Relaxed structures: GaTa

A uniaxial stress strained GaTa along [010]. Positive strain is tensile. Indices refer to the conventional cell of the ordered crystal (Cmmm). On the tetragonal axes of the simpler crystal in which Ga and Ta aren't told apart, [010] is of the type <110>. The atoms and the rest of the lattice relaxed, so that the only stress is the imposed one.

GaTa (Cmmm), relaxed in LDA (GPAW):
{"group": "Cmmm", "cell": {"a": 3.524, "b": 4.329, "c": 4.146}, "sites": [["Ga", "2b", 0, 0.5, 0], ["Ta", "2d", 0, 0, 0.5]]}

GaTa (Cmmm), relaxed in rSCAN (GPAW):
{"group": "Cmmm", "cell": {"a": 3.606, "b": 4.367, "c": 4.165}, "sites": [["Ga", "2b", 0, 0.5, 0], ["Ta", "2d", 0, 0, 0.5]]}

GaTa (Cmmm), -3% uniaxial strain along [010], relaxed in PBE (VASP):
{"group": "Cmmm", "cell": {"a": 3.685, "b": 4.289, "c": 4.203}, "sites": [["Ga", "2b", 0, 0.5, 0], ["Ta", "2d", 0, 0, 0.5]]}

GaTa (Cmmm), -3% uniaxial strain along [010], relaxed in LDA (GPAW):
{"group": "Cmmm", "cell": {"a": 3.613, "b": 4.2, "c": 4.13}, "sites": [["Ga", "2b", 0, 0.5, 0], ["Ta", "2d", 0, 0, 0.5]]}

GaTa (Cmmm), -3% uniaxial strain along [010], relaxed in rSCAN (GPAW):
{"group": "Cmmm", "cell": {"a": 3.697, "b": 4.236, "c": 4.156}, "sites": [["Ga", "2b", 0, 0.5, 0], ["Ta", "2d", 0, 0, 0.5]]}

GaTa (Cmmm), -1.5% uniaxial strain along [010], relaxed in PBE (VASP):
{"group": "Cmmm", "cell": {"a": 3.64, "b": 4.355, "c": 4.208}, "sites": [["Ga", "2b", 0, 0.5, 0], ["Ta", "2d", 0, 0, 0.5]]}

GaTa (Cmmm), -1.5% uniaxial strain along [010], relaxed in LDA (GPAW):
{"group": "Cmmm", "cell": {"a": 3.568, "b": 4.265, "c": 4.135}, "sites": [["Ga", "2b", 0, 0.5, 0], ["Ta", "2d", 0, 0, 0.5]]}

GaTa (Cmmm), -1.5% uniaxial strain along [010], relaxed in rSCAN (GPAW):
{"group": "Cmmm", "cell": {"a": 3.645, "b": 4.301, "c": 4.163}, "sites": [["Ga", "2b", 0, 0.5, 0], ["Ta", "2d", 0, 0, 0.5]]}

GaTa (Cmmm), +1.5% uniaxial strain along [010], relaxed in PBE (VASP):
{"group": "Cmmm", "cell": {"a": 3.545, "b": 4.487, "c": 4.237}, "sites": [["Ga", "2b", 0, 0.5, 0], ["Ta", "2d", 0, 0, 0.5]]}

GaTa (Cmmm), +1.5% uniaxial strain along [010], relaxed in LDA (GPAW):
{"group": "Cmmm", "cell": {"a": 3.483, "b": 4.395, "c": 4.156}, "sites": [["Ga", "2b", 0, 0.5, 0], ["Ta", "2d", 0, 0, 0.5]]}

GaTa (Cmmm), +1.5% uniaxial strain along [010], relaxed in rSCAN (GPAW):
{"group": "Cmmm", "cell": {"a": 3.564, "b": 4.432, "c": 4.174}, "sites": [["Ga", "2b", 0, 0.5, 0], ["Ta", "2d", 0, 0, 0.5]]}

GaTa (Cmmm), +3% uniaxial strain along [010], relaxed in PBE (VASP):
{"group": "Cmmm", "cell": {"a": 3.51, "b": 4.554, "c": 4.247}, "sites": [["Ga", "2b", 0, 0.5, 0], ["Ta", "2d", 0, 0, 0.5]]}

GaTa (Cmmm), +3% uniaxial strain along [010], relaxed in LDA (GPAW):
{"group": "Cmmm", "cell": {"a": 3.449, "b": 4.46, "c": 4.164}, "sites": [["Ga", "2b", 0, 0.5, 0], ["Ta", "2d", 0, 0, 0.5]]}

GaTa (Cmmm), +3% uniaxial strain along [010], relaxed in rSCAN (GPAW):
{"group": "Cmmm", "cell": {"a": 3.524, "b": 4.498, "c": 4.185}, "sites": [["Ga", "2b", 0, 0.5, 0], ["Ta", "2d", 0, 0, 0.5]]}

GaTa (Cmmm), +3% uniaxial strain along [010], other dimensions held, relaxed in PBE (VASP):
{"group": "Cmmm", "cell": {"a": 3.587, "b": 4.554, "c": 4.225}, "sites": [["Ga", "2b", 0, 0.5, 0], ["Ta", "2d", 0, 0, 0.5]]}

GaTa (Cmmm), +3% uniaxial strain along [010], other dimensions held, relaxed in LDA (GPAW):
{"group": "Cmmm", "cell": {"a": 3.522, "b": 4.46, "c": 4.146}, "sites": [["Ga", "2b", 0, 0.5, 0], ["Ta", "2d", 0, 0, 0.5]]}

GaTa (Cmmm), +3% uniaxial strain along [010], other dimensions held, relaxed in rSCAN (GPAW):
{"group": "Cmmm", "cell": {"a": 3.606, "b": 4.498, "c": 4.165}, "sites": [["Ga", "2b", 0, 0.5, 0], ["Ta", "2d", 0, 0, 0.5]]}
